Crystal record: DyNi5Al (Pnma)

The starting structure is that of DyCu5Sn (Pnma), with Cu replaced by Ni, and Sn replaced by Al.

Method
VASP relaxed the atoms and the lattice in PBE, with PBE PAW potentials (Al, Ni_pv, Dy_3), a 520 eV cutoff, Gaussian smearing of 0.1 eV and 4×6×3 k-points along the computed cell's own vectors. The spins are collinear and spin–orbit coupling is left out, so no moment has an orbital part. An atom's moment is the part within a sphere round it, so the atoms' moments needn't add up to the cell's.

Computing times, on virtual CPUs of a shared Intel Xeon server
Method | k-points | Work | Runs | Total CPU time
PBE (VASP) | 4×6×3 | 1 cell of 28 atoms, relaxed | 2 | 5.3 h
A total includes any relaxation, mostly from another method's geometry, and further runs for band edges, spin states, other properties or references, whose cells and meshes can differ.

The 4f electrons of Dy are frozen in the core, as in Dy³⁺, so no computed moment includes theirs. By Hund's rules the free ion has 10 μB, from spin and orbit together, and a crystal's field can lower that. The PBE formation energy is against the pure elements, each relaxed by the same method, and has no fitted corrections. In a test on known compounds, such values lay typically 0.05 eV per atom from measured enthalpies, and over 0.18 in one case of ten. It doesn't show whether the crystal is stable against other compounds.

Structure
The crystal is orthorhombic, Pnma (No. 62), with a = 7.850 Å, b = 4.789 Å, c = 9.962 Å. These and the sites are of the conventional cell, and the computed one has 28 atoms.

Element | Site | Position | Spin moment in PBE, without the 4f electrons of Dy (μB)
Al | 4c | 0.1413, 1/4, 0.8577 | 0.00
Ni | 4c | 0.3134, 1/4, 0.2509 | 0.00
Ni | 8d | 0.0660, 0.5057, 0.3057 | 0.00
Ni | 4c | 0.4027, 1/4, 0.0168 | 0.00
Ni | 4c | 0.0511, 1/4, 0.0925 | 0.00
Dy | 4c | 0.2480, 3/4, 0.0586 | 0.00

Results
Net spin moment of the 28-atom cell, without the 4f electrons of Dy: PBE gives 0.00 μB
Formation energy: PBE gives −0.445 eV/atom
Volume: PBE gives 13.38 Å³ per atom

In PBE the state given has no atom with a moment of 0.1 μB or more, and no gap or one of under 0.1 eV. Its spins started with sizes of 1.5 μB on Ni. The crystal was relaxed from a start with parallel spins. No antiparallel start was tried, and one might keep its moments. The relaxation kept the symmetry of the atoms and their starting spins. Any distortions of under 0.02 Å were then averaged out.